Relaxed structures: Cu2ZnGeTe4

In Cu2ZnGeTe4, every Cu atom was replaced by Ag or Au. Each began in the structure of Cu2ZnGeTe4, and the atoms and the lattice relaxed within its symmetry.

Cu2ZnGeTe4 (I-42m), relaxed in vdW-DF2 (VASP):
{"group": "I-42m", "cell": {"a": 6.312, "c": 12.51}, "sites": [["Cu", "4d", 0, 0.5, 0.25], ["Ge", "2b", 0, 0, 0.5], ["Te", "8i", 0.2497, 0.2497, 0.133], ["Zn", "2a", 0, 0, 0]]}

Cu2ZnGeTe4 (I-42m), relaxed in HSEsol (our DFT code):
{"group": "I-42m", "cell": {"a": 5.972, "c": 11.887}, "sites": [["Cu", "4d", 0, 0.5, 0.25], ["Ge", "2b", 0, 0, 0.5], ["Te", "8i", 0.2465, 0.2465, 0.6313], ["Zn", "2a", 0, 0, 0]]}

Cu2ZnGeTe4 (I-42m), relaxed in rev-vdW-DF2 (CP2K):
{"group": "I-42m", "cell": {"a": 6.113, "c": 12.176}, "sites": [["Cu", "4d", 0, 0.5, 0.25], ["Ge", "2b", 0, 0, 0.5], ["Te", "8i", 0.2486, 0.2486, 0.1335], ["Zn", "2a", 0, 0, 0]]}

Ag2ZnGeTe4 (I-42m), relaxed in vdW-DF2 (VASP):
{"group": "I-42m", "cell": {"a": 6.439, "c": 13.459}, "sites": [["Ag", "4d", 0, 0.5, 0.25], ["Ge", "2b", 0, 0, 0.5], ["Te", "8i", 0.248, 0.248, 0.6198], ["Zn", "2a", 0, 0, 0]]}

Ag2ZnGeTe4 (I-42m), relaxed in HSE06 (our DFT code):
{"group": "I-42m", "cell": {"a": 6.162, "c": 13.003}, "sites": [["Ag", "4d", 0, 0.5, 0.25], ["Ge", "2b", 0, 0, 0.5], ["Te", "8i", 0.2439, 0.2439, 0.6179], ["Zn", "2a", 0, 0, 0]]}

Ag2ZnGeTe4 (I-42m), relaxed in HSEsol (our DFT code):
{"group": "I-42m", "cell": {"a": 6.091, "c": 12.774}, "sites": [["Ag", "4d", 0, 0.5, 0.25], ["Ge", "2b", 0, 0, 0.5], ["Te", "8i", 0.245, 0.245, 0.619], ["Zn", "2a", 0, 0, 0]]}

Ag2ZnGeTe4 (I-42m), relaxed in rev-vdW-DF2 (CP2K):
{"group": "I-42m", "cell": {"a": 6.231, "c": 13.09}, "sites": [["Ag", "4d", 0, 0.5, 0.25], ["Ge", "2b", 0, 0, 0.5], ["Te", "8i", 0.2492, 0.2492, 0.6205], ["Zn", "2a", 0, 0, 0]]}

Au2ZnGeTe4 (I-42m), relaxed in PBEsol (our DFT code):
{"group": "I-42m", "cell": {"a": 6.174, "c": 12.381}, "sites": [["Au", "4d", 0, 0.5, 0.25], ["Ge", "2b", 0, 0, 0.5], ["Te", "8i", 0.2491, 0.2491, 0.1242], ["Zn", "2a", 0, 0, 0]]}

Au2ZnGeTe4 (I-42m), relaxed in vdW-DF2 (VASP):
{"group": "I-42m", "cell": {"a": 6.489, "c": 13.177}, "sites": [["Au", "4d", 0, 0.5, 0.25], ["Ge", "2b", 0, 0, 0.5], ["Te", "8i", 0.2479, 0.2479, 0.1236], ["Zn", "2a", 0, 0, 0]]}

Au2ZnGeTe4 (I-42m), relaxed in HSE06 (our DFT code):
{"group": "I-42m", "cell": {"a": 6.199, "c": 12.552}, "sites": [["Au", "4d", 0, 0.5, 0.25], ["Ge", "2b", 0, 0, 0.5], ["Te", "8i", 0.2453, 0.2453, 0.6223], ["Zn", "2a", 0, 0, 0]]}

Au2ZnGeTe4 (I-42m), relaxed in rev-vdW-DF2 (CP2K):
{"group": "I-42m", "cell": {"a": 6.267, "c": 12.771}, "sites": [["Au", "4d", 0, 0.5, 0.25], ["Ge", "2b", 0, 0, 0.5], ["Te", "8i", 0.2472, 0.2472, 0.1243], ["Zn", "2a", 0, 0, 0]]}
